Computed properties of RuCoNi2Si8 (Cmmm)

The starting structure is that of CoSi2 (Fm-3m), with 1/2 of the Co replaced by Ni and 1/4 of the Co replaced by Ru in one ordered arrangement.

The geometry is from PBE (VASP, 450 eV cutoff) under symmetry constraints. Values from the machine-learned potential PET-OMat-S and r2SCAN (VASP) follow a separate relaxation.

Computing times, on virtual CPUs of a shared server
Method | k-points | One run
PBE (VASP) | 5×5×8 | 3.4 min on 1 CPU
r2SCAN (VASP) | 5×5×8 | 3.8 min on 4 CPUs
PET-OMat-S | n/a | under 1 s on 1 CPU
One run is the wall time to compute the 12-atom cell from scratch, at fixed geometry with those k-points, plus any analysis of its bands, orbitals and charges, which differs between methods.

The density of states is a broadened average over interpolated bands, and can be 20% or more from the value at the Fermi level itself. The properties listed below are for a state with no moment on Co or Ni. The k-mesh alone can make changes of about 3% in the density of states, so its trend here is hardly resolved.

The crystal is orthorhombic (Cmmm). Its primitive cell in POSCAR format:
RuCoNi2Si8
1.0
6.7208 0.0008 0
-2.2293 6.3403 0
0 0 3.8429
Si Co Ni Ru
8 1 2 1
Direct
0.3769 0.6231 0
0.1332 0.8668 0
0.8668 0.1332 0
0.6231 0.3769 0
0.3834 0.1317 0.5
0.1317 0.3834 0.5
0.8683 0.6166 0.5
0.6166 0.8683 0.5
0.5 0.5 0.5
0 0.5 0
0.5 0 0
0 0 0.5

Property | Method and value
Formation energy (eV/atom) | PBE gives −0.387, PET-OMat-S gives −0.379
Volume per atom (Å³) | PBE gives 13.65, PET-OMat-S gives 13.66, r2SCAN gives 13.25
Bulk modulus (GPa) | PET-OMat-S gives 160
Density of states within 0.4 eV of E_F (states/eV per atom) | PBE gives 0.28, r2SCAN gives 0.24

It has no band gap in PBE. The tight-binding model GFN1-xTB disagrees on the volume per atom, giving 14.81 Å³.

At 0 K, PET-OMat-S finds no imaginary vibration in a supercell of 24 atoms.